Relaxed structures: Ag6GeSO8

Biaxial strain was applied to Ag6GeSO8 in the (001) plane. Positive strain is tensile. The atoms and the rest of the lattice relaxed, so that the only stress is the imposed one.

Ag6GeSO8 (I41/amd), relaxed in r2SCAN (VASP):
{"group": "I4_1/amd", "origin": 2, "cell": {"a": 6.978, "c": 18.287}, "sites": [["Ag", "8e", 0, 0.25, 0.107], ["Ag", "16f", 0.2102, 0, 0], ["Ge", "4a", 0, 0.25, 0.875], ["O", "16h", 0, 0.0405, 0.8208], ["O", "16h", 0, 0.0762, 0.4216], ["S", "4b", 0, 0.25, 0.375]]}

Ag6GeSO8 (I41/amd), relaxed in PBEsol (VASP):
{"group": "I4_1/amd", "origin": 2, "cell": {"a": 6.895, "c": 18.206}, "sites": [["Ag", "8e", 0, 0.25, 0.1457], ["Ag", "16f", 0.209, 0, 0.5], ["Ge", "4b", 0, 0.25, 0.375], ["O", "16h", 0, 0.0364, 0.3206], ["O", "16h", 0, 0.0729, 0.9221], ["S", "4a", 0, 0.25, 0.875]]}

Ag6GeSO8 (I41/amd), relaxed in MS-PBEl (VASP):
{"group": "I4_1/amd", "origin": 2, "cell": {"a": 7.038, "c": 18.503}, "sites": [["Ag", "8e", 0, 0.25, 0.1055], ["Ag", "16f", 0.2057, 0, 0], ["Ge", "4a", 0, 0.25, 0.875], ["O", "16h", 0, 0.0426, 0.8205], ["O", "16h", 0, 0.0767, 0.4214], ["S", "4b", 0, 0.25, 0.375]]}

Ag6GeSO8 (I41/amd), -1% biaxial strain in the (001) plane, relaxed in r2SCAN (VASP):
{"group": "I4_1/amd", "origin": 2, "cell": {"a": 6.909, "c": 18.527}, "sites": [["Ag", "8e", 0, 0.25, 0.106], ["Ag", "16f", 0.211, 0, 0], ["Ge", "4a", 0, 0.25, 0.875], ["O", "16h", 0, 0.0393, 0.8211], ["O", "16h", 0, 0.0748, 0.4211], ["S", "4b", 0, 0.25, 0.375]]}

Ag6GeSO8 (I41/amd), -1% biaxial strain in the (001) plane, relaxed in PBEsol (VASP):
{"group": "I4_1/amd", "origin": 2, "cell": {"a": 6.826, "c": 18.438}, "sites": [["Ag", "8e", 0, 0.25, 0.1033], ["Ag", "16f", 0.2099, 0, 0], ["Ge", "4a", 0, 0.25, 0.875], ["O", "16h", 0, 0.0352, 0.8209], ["O", "16h", 0, 0.0715, 0.4217], ["S", "4b", 0, 0.25, 0.375]]}

Ag6GeSO8 (I41/amd), -1% biaxial strain in the (001) plane, relaxed in MS-PBEl (VASP):
{"group": "I4_1/amd", "origin": 2, "cell": {"a": 6.967, "c": 18.716}, "sites": [["Ag", "8e", 0, 0.25, 0.1042], ["Ag", "16f", 0.2067, 0, 0], ["Ge", "4a", 0, 0.25, 0.875], ["O", "16h", 0, 0.0412, 0.8208], ["O", "16h", 0, 0.0752, 0.4209], ["S", "4b", 0, 0.25, 0.375]]}

Ag6GeSO8 (I41/amd), -0.5% biaxial strain in the (001) plane, relaxed in r2SCAN (VASP):
{"group": "I4_1/amd", "origin": 2, "cell": {"a": 6.944, "c": 18.399}, "sites": [["Ag", "8e", 0, 0.25, 0.1064], ["Ag", "16f", 0.2106, 0, 0], ["Ge", "4a", 0, 0.25, 0.875], ["O", "16h", 0, 0.0399, 0.8209], ["O", "16h", 0, 0.0755, 0.4213], ["S", "4b", 0, 0.25, 0.375]]}

Ag6GeSO8 (I41/amd), -0.5% biaxial strain in the (001) plane, relaxed in PBEsol (VASP):
{"group": "I4_1/amd", "origin": 2, "cell": {"a": 6.861, "c": 18.321}, "sites": [["Ag", "8e", 0, 0.25, 0.1038], ["Ag", "16f", 0.2094, 0, 0], ["Ge", "4a", 0, 0.25, 0.875], ["O", "16h", 0, 0.0358, 0.8208], ["O", "16h", 0, 0.0722, 0.4219], ["S", "4b", 0, 0.25, 0.375]]}

Ag6GeSO8 (I41/amd), -0.5% biaxial strain in the (001) plane, relaxed in MS-PBEl (VASP):
{"group": "I4_1/amd", "origin": 2, "cell": {"a": 7.002, "c": 18.61}, "sites": [["Ag", "8e", 0, 0.25, 0.1453], ["Ag", "16f", 0.2062, 0, 0.5], ["Ge", "4b", 0, 0.25, 0.375], ["O", "16h", 0, 0.0418, 0.3207], ["O", "16h", 0, 0.0759, 0.9211], ["S", "4a", 0, 0.25, 0.875]]}

Ag6GeSO8 (I41/amd), +0.5% biaxial strain in the (001) plane, relaxed in r2SCAN (VASP):
{"group": "I4_1/amd", "origin": 2, "cell": {"a": 7.014, "c": 18.163}, "sites": [["Ag", "8e", 0, 0.25, 0.1424], ["Ag", "16f", 0.2099, 0, 0.5], ["Ge", "4b", 0, 0.25, 0.375], ["O", "16h", 0, 0.0411, 0.3206], ["O", "16h", 0, 0.0769, 0.9219], ["S", "4a", 0, 0.25, 0.875]]}

Ag6GeSO8 (I41/amd), +0.5% biaxial strain in the (001) plane, relaxed in PBEsol (VASP):
{"group": "I4_1/amd", "origin": 2, "cell": {"a": 6.93, "c": 18.091}, "sites": [["Ag", "8e", 0, 0.25, 0.1047], ["Ag", "16f", 0.2086, 0, 0], ["Ge", "4a", 0, 0.25, 0.875], ["O", "16h", 0, 0.037, 0.8204], ["O", "16h", 0, 0.0736, 0.4224], ["S", "4b", 0, 0.25, 0.375]]}

Ag6GeSO8 (I41/amd), +0.5% biaxial strain in the (001) plane, relaxed in MS-PBEl (VASP):
{"group": "I4_1/amd", "origin": 2, "cell": {"a": 7.072, "c": 18.397}, "sites": [["Ag", "8e", 0, 0.25, 0.106], ["Ag", "16f", 0.2054, 0, 0], ["Ge", "4a", 0, 0.25, 0.875], ["O", "16h", 0, 0.0432, 0.8203], ["O", "16h", 0, 0.0774, 0.4216], ["S", "4b", 0, 0.25, 0.375]]}

Ag6GeSO8 (I41/amd), +1% biaxial strain in the (001) plane, relaxed in r2SCAN (VASP):
{"group": "I4_1/amd", "origin": 2, "cell": {"a": 7.049, "c": 18.053}, "sites": [["Ag", "8e", 0, 0.25, 0.1086], ["Ag", "16f", 0.2095, 0, 0], ["Ge", "4a", 0, 0.25, 0.875], ["O", "16h", 0, 0.0418, 0.8204], ["O", "16h", 0, 0.0776, 0.4221], ["S", "4b", 0, 0.25, 0.375]]}

Ag6GeSO8 (I41/amd), +1% biaxial strain in the (001) plane, relaxed in PBEsol (VASP):
{"group": "I4_1/amd", "origin": 2, "cell": {"a": 6.964, "c": 17.975}, "sites": [["Ag", "8e", 0, 0.25, 0.1448], ["Ag", "16f", 0.2082, 0, 0.5], ["Ge", "4b", 0, 0.25, 0.375], ["O", "16h", 0, 0.0376, 0.3203], ["O", "16h", 0, 0.0743, 0.9226], ["S", "4a", 0, 0.25, 0.875]]}

Ag6GeSO8 (I41/amd), +1% biaxial strain in the (001) plane, relaxed in MS-PBEl (VASP):
{"group": "I4_1/amd", "origin": 2, "cell": {"a": 7.108, "c": 18.285}, "sites": [["Ag", "8e", 0, 0.25, 0.1066], ["Ag", "16f", 0.2049, 0, 0], ["Ge", "4a", 0, 0.25, 0.875], ["O", "16h", 0, 0.0439, 0.8201], ["O", "16h", 0, 0.0781, 0.4218], ["S", "4b", 0, 0.25, 0.375]]}

Ag6GeSO8 (I41/amd), +1% biaxial strain in the (001) plane, other dimensions held, relaxed in r2SCAN (VASP):
{"group": "I4_1/amd", "origin": 2, "cell": {"a": 7.049, "c": 18.287}, "sites": [["Ag", "8e", 0, 0.25, 0.109], ["Ag", "16f", 0.2094, 0, 0], ["Ge", "4a", 0, 0.25, 0.875], ["O", "16h", 0, 0.0426, 0.8204], ["O", "16h", 0, 0.0777, 0.4216], ["S", "4b", 0, 0.25, 0.375]]}

Ag6GeSO8 (I41/amd), +1% biaxial strain in the (001) plane, other dimensions held, relaxed in PBEsol (VASP):
{"group": "I4_1/amd", "origin": 2, "cell": {"a": 6.964, "c": 18.206}, "sites": [["Ag", "8e", 0, 0.25, 0.1443], ["Ag", "16f", 0.2081, 0, 0.5], ["Ge", "4b", 0, 0.25, 0.375], ["O", "16h", 0, 0.0385, 0.3202], ["O", "16h", 0, 0.0743, 0.9222], ["S", "4a", 0, 0.25, 0.875]]}

Ag6GeSO8 (I41/amd), +1% biaxial strain in the (001) plane, other dimensions held, relaxed in MS-PBEl (VASP):
{"group": "I4_1/amd", "origin": 2, "cell": {"a": 7.108, "c": 18.502}, "sites": [["Ag", "8e", 0, 0.25, 0.1073], ["Ag", "16f", 0.2046, 0, 0], ["Ge", "4a", 0, 0.25, 0.875], ["O", "16h", 0, 0.0447, 0.8201], ["O", "16h", 0, 0.0781, 0.4214], ["S", "4b", 0, 0.25, 0.375]]}
